Relaxed structures from a DFT study of Be on C's site in SiC (F-43m)

They can include metastable forms and reference structures, such as a clean host or a free molecule. Learned potentials proposed many of the starting structures, and made any amorphous part.

A periodic cell (BeC35Si36, net moment 2 μB), relaxed in DD-RSH-CAM:
72
Lattice="0 -4.3567 8.7134 8.7134 0 4.3567 -4.3567 8.7134 0" pbc="T T T"
Be 1.095 1.166 1.102
C -1.132 3.315 1.099
Si -2.197 4.387 2.191
Si 0.027 6.514 2.185
Si 2.3 -0.087 2.263
Si -0.129 2.237 2.284
C 1.091 -1.098 3.292
C -1.151 1.092 3.343
C 3.307 1.105 3.296
C 1.091 3.296 3.297
C 3.269 5.446 3.27
C -1.085 5.453 3.279
C 1.099 7.624 3.271
Si -0.002 0.015 4.37
Si 4.386 0.005 4.376
Si 2.182 2.192 4.359
Si 6.535 2.195 4.369
Si 0.003 4.369 4.376
Si 4.362 4.366 4.361
Si -2.168 6.533 4.38
Si 2.178 6.52 4.354
C 3.284 -1.081 5.449
C 1.098 1.104 5.441
C 3.279 3.274 5.449
C 1.112 5.45 5.44
C 5.461 1.1 5.462
C -1.086 3.274 5.457
C -3.262 5.447 5.461
C 5.435 5.467 5.453
C 3.238 7.607 5.462
Si 0.01 -2.169 6.542
Si 2.192 0.021 6.525
Si 0.008 2.184 6.539
Si 4.366 2.192 6.542
Si -2.167 4.364 6.542
Si 2.191 4.362 6.538
Si 0.042 6.542 6.516
Si 4.355 6.545 6.544
Si 6.537 0.013 6.556
C 1.103 -1.063 7.601
C 5.453 -1.082 7.63
C -1.078 1.091 7.629
C 3.281 1.097 7.624
C -3.261 3.255 7.616
C 1.105 3.265 7.624
C 5.444 3.281 7.639
C -1.015 5.441 7.564
C 3.271 5.453 7.634
Si 2.319 -2.126 8.615
Si 6.541 -2.169 8.719
Si 0.01 -0.004 8.723
Si 4.381 0.022 8.716
Si -2.173 2.176 8.719
Si 2.189 2.177 8.715
Si 0.018 4.358 8.703
Si 4.357 4.366 8.725
Si 6.513 2.193 8.754
C 5.446 -3.263 9.797
C 3.319 -1.054 9.806
C 7.628 -1.085 9.811
C 1.108 1.078 9.805
C 5.44 1.101 9.826
C -1.044 3.236 9.796
C 3.268 3.27 9.808
Si 4.373 -2.166 10.89
Si 2.186 -0.011 10.89
Si 6.54 0.009 10.901
Si 4.351 2.17 10.893
Si 2.168 4.359 10.88
C 7.599 -3.25 11.962
C 5.452 -1.08 11.987
Si 4.256 4.278 12.998

A periodic cell (BeC35Si36, charge -1, net moment 1 μB), relaxed in DD-RSH-CAM:
72
Lattice="0 -4.3567 8.7134 8.7134 0 4.3567 -4.3567 8.7134 0" pbc="T T T"
Be 1.137 1.111 1.128
C -1.137 3.312 1.088
Si -0.11 2.211 2.238
Si -2.199 4.381 2.182
Si 0.02 6.509 2.18
Si 2.261 -0.059 2.266
C 1.094 -1.133 3.322
C -1.143 1.086 3.33
C 3.331 1.088 3.326
C 1.09 3.286 3.283
C -1.088 5.441 3.277
C 3.264 5.442 3.264
C 1.097 7.617 3.267
Si 2.187 2.182 4.343
Si 0.001 0.003 4.356
Si 4.39 -0.001 4.38
Si 6.529 2.192 4.355
Si 0.002 4.357 4.363
Si 4.355 4.365 4.357
Si -2.175 6.517 4.383
Si 2.184 6.527 4.352
C 3.282 -1.09 5.447
C 1.094 1.106 5.426
C -1.092 3.266 5.447
C 3.273 3.272 5.447
C 1.109 5.446 5.432
C 3.248 7.619 5.448
C 5.47 1.094 5.465
C -3.271 5.431 5.466
C 5.428 5.466 5.451
Si -0.006 -2.169 6.529
Si 2.183 0.02 6.508
Si 0 2.178 6.529
Si 4.364 2.184 6.535
Si -2.177 4.351 6.542
Si 2.183 4.358 6.534
Si 0.027 6.532 6.515
Si 4.356 6.555 6.544
Si 6.544 0.006 6.55
C 5.446 -1.089 7.62
C 1.087 -1.046 7.569
C -1.094 1.094 7.621
C 3.273 1.092 7.616
C -3.275 3.255 7.616
C 1.092 3.262 7.618
C 5.439 3.277 7.632
C -1.035 5.434 7.56
C 3.263 5.451 7.627
Si 2.24 -2.145 8.599
Si 6.527 -2.174 8.712
Si 0 -0.004 8.708
Si 4.363 0.005 8.708
Si -2.18 2.188 8.723
Si 2.178 2.17 8.708
Si 6.512 2.183 8.739
Si -0.013 4.348 8.705
Si 4.35 4.363 8.72
C 5.424 -3.27 9.785
C 3.295 -1.075 9.792
C 7.613 -1.085 9.799
C 1.106 1.067 9.799
C 5.427 1.096 9.815
C -1.043 3.218 9.809
C 3.257 3.266 9.8
Si 4.348 -2.183 10.889
Si 2.183 -0.022 10.882
Si 6.528 0.007 10.892
Si 4.345 2.174 10.892
Si 2.152 4.359 10.869
C 7.57 -3.251 11.931
C 5.437 -1.082 11.978
Si 4.279 4.357 13.004

A periodic cell (BeC35Si36, charge -2), relaxed in DD-RSH-CAM:
72
Lattice="0 -4.3567 8.7134 8.7134 0 4.3567 -4.3567 8.7134 0" pbc="T T T"
Be 1.094 1.087 1.092
C -1.133 3.32 1.09
Si 2.224 -0.05 2.228
Si -0.034 2.232 2.217
Si -2.194 4.381 2.179
Si 0.014 6.511 2.177
C 1.09 -1.136 3.32
C -1.121 1.1 3.311
C 3.317 1.085 3.313
C 1.091 3.32 3.308
C -1.091 5.444 3.279
C 3.265 5.443 3.264
C 1.091 7.614 3.266
Si 0.001 0.006 4.347
Si 2.184 2.19 4.336
Si 4.381 0.002 4.373
Si -2.184 2.181 4.372
Si 6.549 2.185 4.357
Si -0.001 4.367 4.376
Si 4.358 4.366 4.356
Si -2.179 6.52 4.382
Si 2.173 6.519 4.358
C 3.278 -1.088 5.448
C 1.095 1.109 5.423
C 3.275 3.273 5.448
C 1.089 5.448 5.448
C 3.223 7.585 5.444
C 5.471 1.093 5.461
C -1.093 3.272 5.45
C -3.269 5.429 5.471
C 5.427 5.467 5.452
Si -0.004 -2.177 6.545
Si 2.179 0.02 6.511
Si 6.56 0.006 6.543
Si -0.002 2.18 6.526
Si 4.368 2.185 6.534
Si 2.177 4.361 6.535
Si 0.015 6.533 6.531
Si 4.346 6.555 6.541
Si -2.182 4.349 6.558
C 5.451 -1.085 7.62
C 1.089 -1.04 7.572
C -1.09 1.093 7.618
C 3.274 1.095 7.613
C -3.278 3.218 7.586
C 1.088 3.263 7.62
C 5.442 3.278 7.632
C -1.056 5.449 7.582
C 3.262 5.445 7.632
Si 6.526 -2.175 8.714
Si 2.215 -2.127 8.669
Si 0 -0.005 8.707
Si 4.375 0.012 8.707
Si -2.183 2.188 8.713
Si 2.177 2.17 8.708
Si -0.025 4.353 8.706
Si 4.353 4.36 8.724
C 5.422 -3.272 9.785
C 7.619 -1.089 9.8
C 3.316 -1.047 9.795
C 1.107 1.068 9.8
C 5.442 1.095 9.796
C -1.046 3.214 9.805
C 3.257 3.261 9.797
Si 4.345 -2.178 10.887
Si 2.189 -0.017 10.888
Si 6.531 0.006 10.887
Si 4.352 2.162 10.882
Si 2.156 4.358 10.874
C 7.575 -3.27 11.933
C 5.445 -1.085 11.98
Si 4.312 4.316 13.028

A periodic cell (BeC35Si36), relaxed in DD-RSH-CAM:
72
Lattice="0 -4.3567 8.7134 8.7134 0 4.3567 -4.3567 8.7134 0" pbc="T T T"
Si -0.004 0.043 0.012
C -1.164 3.337 1.082
Be 1.307 1.309 1.306
Si -0.209 2.231 2.231
Si -2.21 4.397 2.188
Si 0.043 6.501 2.188
Si 2.257 -0.163 2.256
C 1.092 -1.154 3.337
C -1.163 1.089 3.339
C 3.303 1.076 3.295
C 1.095 3.261 3.253
C -1.081 5.442 3.281
C 3.272 5.449 3.271
C 1.112 7.624 3.277
Si 2.184 2.173 4.339
Si 0.001 0.005 4.36
Si 4.385 -0.002 4.373
Si 6.517 2.203 4.359
Si 0.009 4.356 4.358
Si 4.357 4.362 4.358
Si -2.167 6.51 4.398
Si 2.208 6.547 4.356
C 3.286 -1.087 5.449
C 1.094 1.112 5.421
C -1.085 3.268 5.447
C 3.271 3.267 5.439
C 1.133 5.454 5.425
C 5.459 1.098 5.46
C -3.264 5.43 5.472
C 5.424 5.469 5.452
C 3.29 7.661 5.477
Si 0.003 -2.156 6.523
Si 2.189 0.038 6.499
Si 0.005 2.18 6.532
Si 4.362 2.189 6.536
Si -2.159 4.357 6.54
Si 2.188 4.354 6.533
Si 0.041 6.537 6.509
Si 6.527 0.014 6.559
Si 4.358 6.542 6.559
C 1.09 -1.026 7.547
C 5.447 -1.089 7.627
C -1.091 1.091 7.617
C 3.276 1.097 7.621
C 1.099 3.263 7.623
C 5.438 3.282 7.635
C -1.014 5.435 7.555
C 3.261 5.445 7.631
C -3.247 3.299 7.665
Si 2.243 -2.126 8.515
Si 6.532 -2.176 8.716
Si 0.003 0.003 8.706
Si 4.36 0.009 8.712
Si -2.163 2.174 8.73
Si 2.186 2.176 8.716
Si 0.009 4.347 8.717
Si 4.353 4.364 8.727
Si 6.502 2.191 8.751
C 5.45 -3.272 9.806
C 3.28 -1.097 9.796
C 7.613 -1.085 9.797
C 1.114 1.065 9.8
C 5.42 1.106 9.839
C -1.02 3.195 9.81
C 3.268 3.274 9.816
Si 4.353 -2.194 10.885
Si 2.186 -0.017 10.877
Si 6.528 0.003 10.894
Si 4.351 2.195 10.917
Si 2.187 4.364 10.903
C 7.631 -3.23 11.991
C 5.431 -1.087 11.972

A periodic cell (BeC35Si36, charge +2, net moment 2 μB), relaxed in DD-RSH-CAM:
72
Lattice="0 -4.3567 8.7134 8.7134 0 4.3567 -4.3567 8.7134 0" pbc="T T T"
C -1.103 3.238 1.07
Si 2.222 -0.088 2.234
Si -0.136 2.097 2.186
Be 2.165 2.112 2.162
Si -2.199 4.333 2.17
Si -0.018 6.52 2.168
C 1.118 3.202 3.214
C -1.094 5.413 3.245
C 1.069 7.615 3.245
C 1.069 -1.109 3.255
C -1.145 1.04 3.295
C 3.266 1.119 3.266
C 3.26 5.442 3.263
Si 6.52 2.158 4.342
Si -0.018 4.323 4.333
Si -2.182 6.502 4.347
Si 2.165 6.528 4.337
Si -0.018 -0.023 4.354
Si 4.362 -0.023 4.357
Si 4.346 4.345 4.352
Si 2.174 2.165 4.46
C 3.255 -1.104 5.42
C 1.07 1.062 5.449
C 5.433 1.074 5.435
C -1.097 3.233 5.421
C -3.281 5.427 5.428
C 1.095 5.415 5.403
C 5.433 5.428 5.432
C 3.258 7.619 5.437
C 3.268 3.258 5.458
Si -0.024 -2.195 6.503
Si 2.172 -0.027 6.526
Si 6.506 -0.028 6.527
Si -0.017 2.162 6.535
Si 4.352 2.154 6.541
Si -2.189 4.331 6.5
Si 2.169 4.35 6.531
Si 0.005 6.513 6.49
Si 4.341 6.515 6.514
C 1.064 -1.114 7.603
C 5.418 -1.119 7.611
C -1.102 1.075 7.62
C 3.248 1.056 7.622
C 5.432 3.245 7.617
C -3.276 3.269 7.618
C 1.078 3.253 7.609
C -1.065 5.404 7.557
C 3.257 5.436 7.607
Si 2.191 -2.241 8.569
Si 6.532 -2.191 8.688
Si -0.015 -0.024 8.7
Si 4.336 -0.028 8.698
Si -2.202 2.16 8.699
Si 2.166 2.169 8.693
Si 6.498 2.155 8.717
Si -0.008 4.342 8.687
Si 4.343 4.343 8.696
C 5.441 -3.288 9.77
C 3.219 -1.145 9.828
C 7.607 -1.103 9.787
C 1.066 1.083 9.78
C 5.41 1.06 9.811
C 3.254 3.249 9.783
C -1.11 3.261 9.775
Si 4.457 -2.189 10.881
Si 6.532 -0.007 10.882
Si 2.164 0.076 10.877
Si 4.338 2.172 10.878
Si 2.162 4.329 10.858
C 7.576 -3.266 11.929
C 5.446 -1.091 11.98
Si 4.278 4.362 12.999

A periodic cell (BeC35Si36, charge +1, net moment 1 μB), relaxed in DD-RSH-CAM:
72
Lattice="0 -4.3567 8.7134 8.7134 0 4.3567 -4.3567 8.7134 0" pbc="T T T"
C -1.148 3.323 1.093
Be 1.292 1.353 1.308
Si -2.207 4.396 2.193
Si 0.046 6.504 2.19
Si 2.328 -0.18 2.299
Si -0.221 2.242 2.293
C 1.089 -1.119 3.306
C 3.29 1.098 3.281
C 1.096 3.271 3.27
C -1.08 5.451 3.278
C 3.273 5.451 3.273
C 1.108 7.629 3.275
C -1.173 1.084 3.354
Si -0.005 0.01 4.372
Si 4.388 -0.002 4.377
Si 2.178 2.183 4.36
Si 6.521 2.204 4.366
Si 0.004 4.365 4.368
Si 4.358 4.363 4.361
Si -2.163 6.518 4.393
Si 2.201 6.54 4.352
C 3.285 -1.083 5.447
C 1.091 1.104 5.434
C 3.274 3.269 5.443
C 1.135 5.455 5.425
C 5.433 5.468 5.449
C 5.454 1.102 5.457
C -1.084 3.269 5.452
C -3.262 5.442 5.464
C 3.284 7.656 5.474
Si 0.009 -2.16 6.528
Si 2.194 0.033 6.513
Si 0.008 2.182 6.54
Si 4.362 2.193 6.541
Si -2.156 4.362 6.533
Si 2.194 4.358 6.535
Si 0.053 6.543 6.503
Si 4.358 6.538 6.548
Si 6.523 0.014 6.56
C -0.997 5.431 7.548
C 1.099 -1.053 7.58
C 5.449 -1.084 7.629
C -1.082 1.088 7.626
C 3.279 1.097 7.623
C 1.107 3.265 7.623
C 5.441 3.283 7.637
C 3.268 5.453 7.629
C -3.244 3.296 7.656
Si 2.321 -2.12 8.515
Si 6.541 -2.17 8.715
Si 0.01 0 8.719
Si 4.369 0.02 8.713
Si -2.164 2.169 8.724
Si 2.192 2.181 8.716
Si 0.032 4.355 8.709
Si 4.355 4.368 8.723
Si 6.495 2.195 8.761
C 5.457 -3.262 9.806
C 3.29 -1.084 9.806
C 7.622 -1.085 9.806
C 1.113 1.074 9.8
C 5.425 1.105 9.847
C -1.028 3.22 9.797
C 3.272 3.277 9.815
Si 4.373 -2.177 10.886
Si 2.184 -0.006 10.885
Si 6.536 0.005 10.901
Si 4.347 2.189 10.91
Si 2.184 4.363 10.893
C 7.627 -3.229 11.99
C 5.44 -1.083 11.981
Si 4.31 4.354 13.038
